Computed properties of Mn13Co2 (C2/m)

This crystal was modelled from Fe13Co2 (C2/m) by replacing Fe by Mn.

How was it computed?
The DFT code relaxed the cell in r2SCAN, with the DFT code's soft PAW datasets, plane waves to 500 eV, Gaussian smearing of 0.1 eV. A copy was also relaxed with the machine-learned potential PET-OMat-S.

Computing times, on virtual CPUs of a shared AMD EPYC server
Method | k-points | One run
r2SCAN | 9×9×5 | 4.6 min on 8 CPUs
PET-OMat-S | n/a | under 1 s on 1 CPU
One run is the wall time to compute the 15-atom cell from scratch, at fixed geometry with those k-points, plus any analysis of its bands, orbitals and charges, which differs between methods.

The cell's proportions changed by 42% as it relaxed. r2SCAN tends to overstate a metal's moments. The formation energy's elemental references include antiferromagnetic fcc Mn. The spins were started parallel, and another order may lie lower.

What does the calculation predict?
Property | Method and value
Formation energy (eV/atom) | PET-OMat-S gives −0.023
Volume per atom (Å³) | PET-OMat-S gives 11.13
Bulk modulus (GPa) | PET-OMat-S gives 101

What is known of its stability?
At 0 K, PET-OMat-S finds no imaginary vibration in a supercell of 60 atoms. In r2SCAN it is unstable against its elements.

Where are the atoms?
The crystal is monoclinic (C2/m). Its primitive cell in extended XYZ format, in Å:
15
Lattice="5.6453 -1.9133 -0.0346 5.6453 1.9133 -0.0346 -1.9444 0 9.4387" pbc="T T T"
Mn 0 0 0
Mn 0.038 0 3.757
Mn 9.308 0 5.612
Mn -0.071 0 7.533
Mn 9.417 0 1.837
Mn 1.883 0 5.697
Mn 7.463 0 3.672
Mn 1.77 0 9.392
Mn 7.576 0 -0.023
Mn 3.676 0 3.727
Mn 5.671 0 5.643
Mn 3.619 0 7.531
Mn 5.727 0 1.839
Co 1.862 0 1.809
Co 7.484 0 7.56